SnTiO2S2 (Cmmm)

This crystal was derived from ZrTiO2S2 (Cmmm; itself made from TiO2 by substitution) by replacing Zr by Sn.

PBEsol: plane-wave DFT (GPAW), gave the structure
MACE-MPA-0: machine-learned potential, relaxed for itself
rSCAN: meta-GGA DFT (VASP), at the PBEsol geometry
PBE: plane-wave DFT (VASP), relaxed for itself

Computing times, on virtual CPUs of a shared server
Method | k-points | One run
PBEsol (GPAW) | 5×5×8 | 3 min on 2 CPUs
PBE (VASP) | 5×5×8 | not given
rSCAN (VASP) | 5×5×8 | not given
MACE-MPA-0 | n/a | under 1 s on 1 CPU
One run is the wall time to compute the 6-atom cell from scratch, at fixed geometry with those k-points, plus any analysis of its bands, orbitals and charges, which differs between methods.

A machine-learned potential finds that this structure, once disturbed, distorts and gains at least 93 meV per atom. The formation energy's elemental references include the S8 molecule.

Property | Method and value
Band gap (eV) | PBEsol gives 0.31, rSCAN gives 0.53, PBE gives 0.38
Formation energy (eV/atom) | PBEsol gives −1.410, MACE-MPA-0 gives −1.385, PBE gives −1.328
Volume per atom (Å³) | PBEsol gives 15.53, MACE-MPA-0 gives 16.05, PBE gives 16.16
Bulk modulus (GPa) | MACE-MPA-0 gives 84
Harmonic-mean electron mass (m_e) | PBEsol gives 0.403

In PBEsol the gap is indirect; the valence edge is mainly S p; the conduction edge is mainly Ti d.

At 0 K, MACE-MPA-0 finds it unstable, with imaginary vibration at the zone centre (down to 255i cm⁻¹).

data_SnTiO2S2
_symmetry_space_group_name_H-M 'Cmmm'
_symmetry_Int_Tables_number 65
_cell_length_a 6.726
_cell_length_b 8.443
_cell_length_c 3.282
_cell_angle_alpha 90
_cell_angle_beta 90
_cell_angle_gamma 90
loop_
_atom_site_label
_atom_site_fract_x
_atom_site_fract_y
_atom_site_fract_z
O1 0.1775 0 0
S1 0 0.2877 0.5
Ti1 0 0 0.5
Sn1 0 0.5 0

Ti has 4 O at 2.03 and 2 S at 2.43 Å; Sn has 2 O at 2.17 and 4 S at 2.43 Å.